KSrZn2 (Fm-3m)

This crystal was derived from BaSrZn2 (Fm-3m) by replacing Ba by K.

Method
Our DFT code relaxed the cell in r2SCAN, with our DFT code's soft PAW datasets, plane waves to 500 eV, Gaussian smearing of 0.1 eV. A copy was also relaxed with PBEsol (our DFT code).

Computing times, on virtual CPUs of a shared AMD EPYC server
Method | k-points | One run
r2SCAN (our DFT code) | 9×9×9 | 23 s on 1 CPU
PBEsol (our DFT code) | 9×9×9 | 16 s on 1 CPU
r2SCAN+rVV10 (our DFT code) | 9×9×9 | 15 s on 1 CPU
r2SCAN-L (VASP) | 9×9×9 | not given
HSE06 (our DFT code) | 7×7×7 | 25 s on 4 CPUs
N12-SX (VASP) | 8×8×8 | not given
One run is the wall time to compute the 4-atom cell from scratch, at fixed geometry with those k-points, plus any analysis of its bands, orbitals and charges, which differs between methods. N12-SX (VASP) takes its exact exchange from every second k-point along each axis.

The plasma energy is the unscreened one, from the bands' slopes on the Fermi surface, which was sampled on a fine grid of its own, and not on the k-mesh. It is not the plasmon's energy, which is shifted by transitions between bands. Among metals that have been measured, Drude fits to optical data mostly come within 10% of such values for simple and noble metals. They are up to about 40% lower for transition metals and their compounds, and lower still for strongly correlated ones. The resistivity is only the part that phonons cause in a perfect, ordered crystal, by the Boltzmann equation with harmonic phonons and no thermal expansion. In tests, half of 74 compounds measured 1.1 to 2 times r2SCAN's value, or 1.2 to 2.1 times PBEsol's, in part from their defects. A quarter measured more, carbides often several times as much, and a few about a third less than was computed. With a mean free path under about 3 nm a real metal's resistivity begins to saturate. That is left out, and may be why PBEsol puts titanium's and vanadium's about 25% high. Vanadium's is 60% high in r2SCAN, which makes its coupling too strong.

Structure
The crystal is cubic (Fm-3m). Its primitive cell in fractional coordinates:
a, b, c = 5.597, 5.597, 5.597 Å; α, β, γ = 60°, 60°, 60°
Zn 0.25 0.25 0.25
Zn 0.75 0.75 0.75
Sr 0.5 0.5 0.5
K 0 0 0

Properties
Property | r2SCAN | PBEsol
Formation energy (eV/atom) | 0.136 | 0.161
Volume per atom (Å³) | 30.99 | 29.65
Resistivity from phonons at 300 K (mean over directions), in μΩ cm | 56.3 | 52.8
Drude plasma energy (mean over directions), in eV | 5.13 | 5.03

It has no band gap in r2SCAN. It has none in HSE06 or N12-SX either.

Stability
At 0 K, r2SCAN finds no imaginary vibration in a supercell of 32 atoms, though the machine-learned potential PET-OMat-S finds a vibration that is very soft or unstable. In r2SCAN it is unstable against its elements.